Relaxed structures: TaMo4

One point defect at a time was put into TaMo4: Ta vacancy; Mo-on-Ta antisite; O interstitial. The perfect cell has 25 atoms. Its lattice was held, and the atoms relaxed.

TaMo4 (I4/mmm), relaxed in r2SCAN:
{"group": "I4/mmm", "cell": {"a": 3.173, "c": 15.956}, "sites": [["Mo", "4e", 0, 0, 0.1996], ["Mo", "4e", 0, 0, 0.3965], ["Ta", "2a", 0, 0, 0]]}

TaMo4 (I4/mmm), relaxed in PBEsol:
{"group": "I4/mmm", "cell": {"a": 3.152, "c": 15.84}, "sites": [["Mo", "4e", 0, 0, 0.1997], ["Mo", "4e", 0, 0, 0.3966], ["Ta", "2a", 0, 0, 0]]}

A neutral Ta vacancy in TaMo4 (I4/mmm), 25-atom cell, relaxed in r2SCAN:
{"group": "I4/m", "cell": {"a": 7.094, "c": 15.956}, "sites": [["Mo", "4e", 0, 0, 0.1993], ["Mo", "4e", 0, 0, 0.3963], ["Mo", "16i", 0.0998, 0.2978, 0.1034], ["Mo", "16i", 0.0999, 0.3012, 0.3011], ["Ta", "8h", 0.1004, 0.3016, 0.5]]}

A neutral Ta vacancy in TaMo4 (I4/mmm), 25-atom cell, relaxed in PBEsol:
{"group": "I4/m", "cell": {"a": 7.049, "c": 15.84}, "sites": [["Mo", "4e", 0, 0, 0.1995], ["Mo", "4e", 0, 0, 0.3966], ["Mo", "16i", 0.0998, 0.2977, 0.1032], ["Mo", "16i", 0.0998, 0.3011, 0.3011], ["Ta", "8h", 0.1013, 0.3018, 0.5]]}

A neutral Mo-on-Ta antisite in TaMo4 (I4/mmm), 25-atom cell, relaxed in r2SCAN:
{"group": "I4/m", "cell": {"a": 7.094, "c": 15.956}, "sites": [["Mo", "2a", 0, 0, 0], ["Mo", "4e", 0, 0, 0.1994], ["Mo", "4e", 0, 0, 0.3965], ["Mo", "16i", 0.0991, 0.2982, 0.1026], ["Mo", "16i", 0.1009, 0.3001, 0.3003], ["Ta", "8h", 0.0992, 0.3, 0.5]]}

A neutral Mo-on-Ta antisite in TaMo4 (I4/mmm), 25-atom cell, relaxed in PBEsol:
{"group": "I4/m", "cell": {"a": 7.049, "c": 15.84}, "sites": [["Mo", "2a", 0, 0, 0], ["Mo", "4e", 0, 0, 0.1994], ["Mo", "4e", 0, 0, 0.3966], ["Mo", "16i", 0.0991, 0.2983, 0.1025], ["Mo", "16i", 0.1009, 0.3001, 0.3002], ["Ta", "8h", 0.0996, 0.3001, 0.5]]}

A neutral O interstitial in TaMo4 (I4/mmm), 25-atom cell, relaxed in r2SCAN:
26
Lattice="-6.3451 3.1725 0 -3.1725 -6.3451 0 -1.5863 4.7588 7.9778" pbc="T T T"
Ta -3.149 -3.158 0.047
Ta -3.14 0.034 0.033
Ta -6.33 3.168 0.033
Ta -6.322 -3.18 0.072
Ta -6.321 0.034 0.069
Mo -7.93 -1.57 1.701
Mo -4.714 -1.573 1.7
Mo -7.91 1.618 1.685
Mo -4.736 1.6 1.696
Mo -1.56 1.583 1.685
Mo -6.299 -3.167 3.207
Mo -9.494 0.016 3.231
Mo -6.344 0.025 3.207
Mo -3.15 0.01 3.207
Mo -6.321 3.193 3.207
Mo -7.872 -1.552 4.795
Mo -4.771 -1.589 4.795
Mo -7.916 1.586 4.782
Mo -4.736 1.602 4.772
Mo -7.899 4.791 4.78
Mo -6.362 0.022 6.344
Mo -3.415 0.006 6.284
Mo -6.055 3.198 6.284
Mo -3.108 3.18 6.344
Mo -9.494 0.014 6.351
O -7.908 3.18 6.843
